Relaxed structures from a DFT study of Pt on In's site in ZnInGaO4 (R3m); ordered model

They can include metastable forms, forms that only their symmetry keeps from distorting, and reference structures, such as a clean host or a free molecule. Many lattices were held, and may come from another functional.

A supercell with the defect (9 Ga, 8 In, 36 O, 1 Pt and 9 Zn atoms, charge +1), relaxed in r2SCAN:
63
Lattice="-4.9757 -8.6182 0 -9.9514 0 0 3.3171 -3.8303 -8.603" pbc="T T T"
Zn -6.63 -9.571 -8.6
O -1.673 -10.51 -8.082
O -0.005 -7.659 -8.053
O -4.964 -4.809 -8.082
O -1.662 -4.79 -8.053
O 1.647 -4.792 -8.065
O -8.299 -10.535 -8.04
O -4.957 -10.526 -8.039
O -3.331 -7.667 -8.019
O -6.62 -7.645 -8.039
O -6.632 -3.829 -6.181
Ga -11.613 -10.553 -6.107
Ga -8.301 -10.538 -6.068
Ga -4.968 -10.536 -6.063
O -9.976 -9.585 -6.052
O -6.635 -9.576 -6.083
Ga -9.958 -7.658 -6.079
Ga -6.632 -7.652 -6.063
Ga -3.316 -7.66 -6.058
O -8.297 -6.684 -6.052
O -1.661 -6.705 -6.098
Ga -8.276 -4.778 -6.102
Ga -4.994 -4.781 -6.107
Ga -1.66 -4.795 -6.08
O -3.338 -3.847 -6.052
O 0.014 -3.843 -6.052
O -3.296 -9.587 -6.028
O -4.975 -6.679 -6.027
O -9.957 -7.657 -4.121
O -6.639 -7.656 -4.1
O -3.311 -7.657 -4.112
O -1.658 -4.794 -4.121
O -8.173 -4.717 -4.079
O -5.097 -4.711 -4.079
O -6.63 -2.059 -4.079
O -3.322 -1.918 -4.104
O 0 -1.92 -4.1
In -13.267 -9.578 -3.062
In -9.954 -9.577 -3.062
In -8.298 -6.702 -3.059
In -4.977 -6.7 -3.061
In -9.954 -3.835 -3.059
Pt -6.634 -3.83 -3.052
In -3.319 -3.832 -3.061
In -6.635 -9.576 -3.032
In -11.608 -6.702 -3.038
O -11.608 -8.635 -2.006
O -8.301 -8.614 -1.985
O -4.97 -8.614 -1.988
O -9.937 -5.737 -1.987
O -3.33 -5.735 -2.006
O -6.64 -5.613 -2.034
O -8.182 -2.944 -2.035
O -5.09 -2.94 -2.026
O -1.659 -2.882 -1.985
Zn -11.608 -8.617 -0.028
Zn -8.296 -8.613 -0.012
Zn -4.976 -8.617 -0.014
Zn -6.638 -5.718 -0.029
Zn -3.317 -5.741 -0.028
Zn -8.272 -2.887 -0.03
Zn -5 -2.885 -0.003
Zn -1.657 -2.874 -0.011

A supercell with the defect (25 Ga, 24 In, 100 O, 1 Pt and 25 Zn atoms, charge +1), relaxed in r2SCAN:
175
Lattice="-8.2929 -4.7879 8.603 0 9.5758 8.603 -8.2929 4.7879 -8.603" pbc="T T T"
O -8.293 4.788 -6.159
Ga -9.93 3.842 -6.102
Ga -6.655 3.842 -6.102
Ga -8.293 6.679 -6.102
O -9.828 3.902 -4.07
O -6.758 3.902 -4.07
O -8.293 6.56 -4.07
In -13.271 1.914 -3.057
In -9.953 1.917 -3.053
In -6.633 1.917 -3.053
In -3.314 1.914 -3.057
In -11.609 4.786 -3.053
In -4.977 4.786 -3.053
In -9.949 7.661 -3.053
In -6.637 7.661 -3.053
In -8.293 10.536 -3.057
Pt -8.293 4.788 -3.044
O -11.599 2.879 -1.996
O -4.986 2.879 -1.996
O -8.293 3.006 -2.026
O -9.836 5.679 -2.026
O -6.75 5.679 -2.026
O -8.293 8.606 -1.996
Zn -9.954 0.001 -0.001
Zn -6.631 0.001 -0.001
Zn -11.616 2.869 -0.011
Zn -8.293 2.897 -0.01
Zn -4.969 2.869 -0.01
Zn -9.93 5.733 -0.01
Zn -6.655 5.733 -0.01
Zn -3.316 5.743 -0.001
Zn -8.293 8.626 -0.011
Zn -4.978 8.62 -0.001
O -9.942 1.928 0.541
O -6.643 1.928 0.541
O -11.594 4.789 0.541
O -4.991 4.789 0.541
O -9.945 7.647 0.541
O -6.641 7.647 0.541
O -13.279 1.909 0.571
O -3.307 1.909 0.571
O -8.293 4.788 0.573
O -8.293 10.545 0.571
Ga -11.617 -0.957 2.527
Ga -8.293 -0.954 2.525
Ga -4.969 -0.957 2.527
O -9.958 0.005 2.505
O -6.627 0.005 2.505
Ga -13.279 1.909 2.54
Ga -9.952 1.918 2.527
Ga -6.633 1.918 2.527
Ga -3.306 1.909 2.54
O -11.619 2.867 2.507
O -8.293 2.872 2.517
O -4.966 2.868 2.507
Ga -14.93 4.782 2.527
Ga -11.608 4.786 2.527
Ga -8.293 4.788 2.546
Ga -4.977 4.786 2.527
Ga -1.655 4.782 2.527
O -13.268 5.737 2.505
O -9.952 5.746 2.517
O -6.633 5.746 2.517
O -3.317 5.737 2.505
Ga -13.265 7.659 2.526
Ga -9.949 7.66 2.527
Ga -6.637 7.66 2.527
Ga -3.32 7.659 2.526
O -11.602 8.622 2.505
O -8.293 8.629 2.507
O -4.983 8.622 2.505
Ga -11.606 10.539 2.527
Ga -8.293 10.546 2.54
Ga -4.979 10.539 2.527
O -13.296 -0.014 2.564
O -3.289 -0.013 2.564
O -14.953 2.855 2.565
O -1.633 2.855 2.565
O -9.949 11.522 2.564
O -6.636 11.522 2.564
O -11.62 -0.956 4.481
O -8.293 -0.951 4.477
O -4.966 -0.956 4.481
O -13.275 1.911 4.501
O -9.956 1.915 4.486
O -6.629 1.915 4.486
O -3.311 1.911 4.501
O -14.931 4.779 4.481
O -11.612 4.783 4.486
O -8.293 4.788 4.492
O -4.973 4.783 4.486
O -1.655 4.779 4.481
O -13.262 7.657 4.477
O -9.949 7.665 4.486
O -6.637 7.665 4.486
O -3.323 7.657 4.477
O -11.604 10.541 4.481
O -8.293 10.541 4.501
O -4.982 10.541 4.481
In -8.293 -2.872 5.54
In -14.926 8.618 5.54
In -1.659 8.618 5.54
In -9.953 0.003 5.556
In -6.632 0.003 5.556
In -11.607 2.874 5.568
In -8.293 2.871 5.563
In -4.978 2.874 5.568
In -13.267 5.742 5.556
In -9.953 5.746 5.563
In -6.633 5.746 5.563
In -3.319 5.742 5.556
In -11.606 8.618 5.556
In -8.293 8.615 5.568
In -4.979 8.618 5.556
O -9.955 -1.915 6.607
O -6.631 -1.915 6.607
O -11.629 0.952 6.625
O -8.293 0.953 6.624
O -4.956 0.952 6.625
O -13.283 3.816 6.625
O -9.952 3.83 6.624
O -6.633 3.83 6.624
O -3.303 3.816 6.625
O -14.929 6.7 6.607
O -11.614 6.705 6.624
O -8.293 6.704 6.624
O -4.971 6.705 6.624
O -1.657 6.7 6.607
O -13.267 9.579 6.607
O -9.946 9.595 6.625
O -6.64 9.595 6.625
O -3.319 9.579 6.607
Zn -9.951 -1.919 8.573
Zn -6.634 -1.919 8.573
Zn -8.293 0.95 8.598
Zn -4.976 0.955 8.602
Zn -9.951 3.83 8.598
Zn -6.634 3.83 8.598
Zn -3.315 3.832 8.602
Zn -14.931 6.705 8.573
Zn -11.617 6.707 8.598
Zn -8.293 6.703 8.598
Zn -4.969 6.707 8.598
Zn -1.655 6.705 8.573
Zn -13.272 9.578 8.573
Zn -3.313 9.578 8.573
O -8.293 -2.867 9.141
O -14.922 8.616 9.141
O -1.663 8.616 9.141
O -9.954 -0.019 9.164
O -6.631 -0.019 9.164
O -11.613 2.871 9.159
O -8.293 2.866 9.156
O -4.972 2.871 9.159
O -9.957 5.749 9.156
O -6.628 5.749 9.156
O -13.286 5.752 9.164
O -3.299 5.752 9.164
O -11.625 8.63 9.164
O -8.293 8.623 9.159
O -4.961 8.63 9.164
O -8.293 0.953 11.112
Ga -8.293 2.872 11.124
O -9.953 3.829 11.111
O -6.632 3.829 11.111
Ga -9.952 5.746 11.124
Ga -6.634 5.746 11.124
O -11.613 6.705 11.112
O -8.293 6.706 11.111
O -4.972 6.705 11.112
O -8.293 2.871 13.077
O -9.953 5.747 13.077
O -6.632 5.746 13.077
O -8.293 4.788 15.206
Zn -8.293 4.788 17.172

A supercell with the defect (9 Ga, 8 In, 36 O, 1 Pt and 9 Zn atoms, charge +1), relaxed in HSE06:
63
Lattice="-4.9688 -8.6062 0 -9.9376 0 0 3.3125 -3.825 -8.6122" pbc="T T T"
O -1.669 -10.497 -8.085
O -0.003 -7.649 -8.053
O -4.956 -4.802 -8.085
O -1.658 -4.783 -8.053
O 1.647 -4.785 -8.068
O -8.286 -10.52 -8.04
O -4.95 -10.511 -8.04
O -3.324 -7.655 -8.017
O -6.61 -7.636 -8.04
O -6.621 -3.824 -6.181
Ga -11.595 -10.539 -6.113
Ga -8.289 -10.524 -6.071
Ga -4.96 -10.522 -6.066
O -9.963 -9.573 -6.052
O -6.625 -9.563 -6.077
Ga -9.944 -7.647 -6.083
Ga -6.623 -7.641 -6.066
Ga -3.31 -7.649 -6.061
O -8.284 -6.673 -6.051
O -1.657 -6.695 -6.094
Ga -8.262 -4.771 -6.109
Ga -4.987 -4.773 -6.113
Ga -1.657 -4.788 -6.083
O -3.334 -3.843 -6.052
O 0.017 -3.839 -6.051
O -3.289 -9.576 -6.03
O -4.968 -6.668 -6.029
O -9.94 -7.647 -4.124
O -6.628 -7.644 -4.1
O -3.307 -7.647 -4.115
O -1.655 -4.785 -4.124
O -8.151 -4.705 -4.076
O -5.098 -4.7 -4.075
O -6.62 -2.066 -4.075
O -3.318 -1.916 -4.105
O 0.004 -1.918 -4.101
In -13.246 -9.566 -3.071
In -9.939 -9.565 -3.072
In -11.59 -6.692 -3.052
In -8.284 -6.69 -3.069
In -4.969 -6.689 -3.071
In -9.936 -3.83 -3.069
Pt -6.624 -3.825 -3.059
In -3.314 -3.826 -3.071
In -6.624 -9.562 -3.043
O -6.628 -5.595 -2.051
O -8.16 -2.944 -2.052
O -11.59 -8.622 -2.022
O -8.288 -8.601 -2.001
O -4.961 -8.602 -2.005
O -9.921 -5.728 -2.005
O -3.323 -5.727 -2.022
O -5.09 -2.94 -2.044
O -1.655 -2.878 -2
Zn -11.59 -8.605 -0.035
Zn -8.282 -8.601 -0.019
Zn -4.968 -8.605 -0.023
Zn -9.932 -5.733 -0.005
Zn -6.629 -5.708 -0.034
Zn -3.311 -5.733 -0.035
Zn -8.259 -2.885 -0.034
Zn -4.992 -2.881 -0.009
Zn -1.653 -2.871 -0.019

A supercell with the defect (9 Ga, 8 In, 36 O, 1 Pt and 9 Zn atoms, charge +1), relaxed in PBEsol:
63
Lattice="-4.9748 -8.6167 0 -9.9497 0 0 3.3166 -3.8296 -8.5971" pbc="T T T"
Zn -6.627 -9.569 -8.593
O -1.673 -10.507 -8.081
O -0.003 -7.658 -8.052
O -4.961 -4.81 -8.082
O -1.66 -4.789 -8.052
O 1.648 -4.792 -8.064
O -8.298 -10.534 -8.036
O -4.952 -10.524 -8.037
O -3.33 -7.665 -8.015
O -6.616 -7.641 -8.037
O -6.629 -3.829 -6.185
Ga -11.61 -10.551 -6.104
Ga -8.298 -10.536 -6.064
Ga -4.964 -10.534 -6.06
O -6.632 -9.574 -6.086
Ga -9.956 -7.656 -6.077
Ga -3.313 -7.658 -6.054
Ga -6.629 -7.65 -6.059
O -1.659 -6.704 -6.098
Ga -8.272 -4.777 -6.1
Ga -4.992 -4.78 -6.104
Ga -1.658 -4.795 -6.077
O -9.975 -9.584 -6.045
O -3.292 -9.586 -6.019
O -8.294 -6.682 -6.046
O -4.972 -6.676 -6.018
O -3.337 -3.849 -6.046
O 0.017 -3.844 -6.046
O -9.955 -7.654 -4.118
O -6.637 -7.658 -4.096
O -3.308 -7.655 -4.108
O -1.656 -4.794 -4.118
O -8.16 -4.71 -4.069
O -5.105 -4.704 -4.069
O -6.628 -2.07 -4.07
O -3.318 -1.916 -4.101
O -0.001 -1.919 -4.096
In -13.263 -9.577 -3.062
In -9.951 -9.575 -3.061
In -8.296 -6.7 -3.057
In -4.975 -6.698 -3.061
In -9.95 -3.835 -3.057
In -3.317 -3.831 -3.061
In -6.632 -9.574 -3.027
In -11.604 -6.701 -3.033
Pt -6.632 -3.829 -3.05
O -11.604 -8.633 -2.004
O -8.299 -8.612 -1.984
O -4.967 -8.613 -1.987
O -9.935 -5.736 -1.983
O -3.327 -5.735 -2.004
O -6.637 -5.602 -2.038
O -8.171 -2.949 -2.039
O -5.097 -2.945 -2.03
O -1.658 -2.882 -1.984
Zn -11.605 -8.616 -0.03
Zn -8.293 -8.611 -0.014
Zn -4.973 -8.615 -0.016
Zn -6.636 -5.715 -0.035
Zn -3.316 -5.74 -0.029
Zn -8.268 -2.887 -0.037
Zn -4.999 -2.885 -0.008
Zn -1.655 -2.874 -0.013
